Crystal record: Mo3Fe3Al2 (R-3m)

Mo3Fe3Al2 was derived from Mo3Fe3Ga2 (C2/m; itself made from Mn3Ga by substitution) by replacing Ga by Al.

We optimised the atoms and lattice with plane-wave PBEsol in VASP, keeping the symmetry. For comparison we relaxed it with the machine-learned potential MACE-MPA-0.

Computing times, on virtual CPUs of a shared server
Method | k-points | One run
PBEsol (VASP) | 11×11×11 | 3.7 min on 8 CPUs
MACE-MPA-0 | n/a | under 1 s on 1 CPU
One run is the wall time to compute the 8-atom cell from scratch, at fixed geometry with those k-points, plus any analysis of its bands, orbitals and charges, which differs between methods.

The density of states is a broadened average over interpolated bands, and can be 20% or more from the value at the Fermi level itself. The spins were started parallel, and another order may lie lower.

Property | Method and value
Formation energy (eV/atom) | PBEsol gives −0.077, MACE-MPA-0 gives −0.083
Spin moment per atom (μB) | PBEsol gives 0.22
Volume per atom (Å³) | PBEsol gives 13.03, MACE-MPA-0 gives 13.45
Bulk modulus (GPa) | MACE-MPA-0 gives 184
Density of states at E_F (states/eV per atom) | PBEsol gives 0.70

It has no band gap in PBEsol, and the states at the Fermi level are mainly Fe d and Mo d.

At 0 K, MACE-MPA-0 finds no imaginary vibration in a supercell of 32 atoms.

{"space_group": "R-3m (No. 166, hexagonal axes)", "abc_angstrom": [4.19, 4.19, 20.557], "angles": [90, 90, 120], "sites": [["Fe", "6c", 0, 0, 0.3757], ["Fe", "3b", 0, 0, 0.5], ["Al", "6c", 0, 0, 0.258], ["Mo", "3a", 0, 0, 0], ["Mo", "6c", 0, 0, 0.1291]]}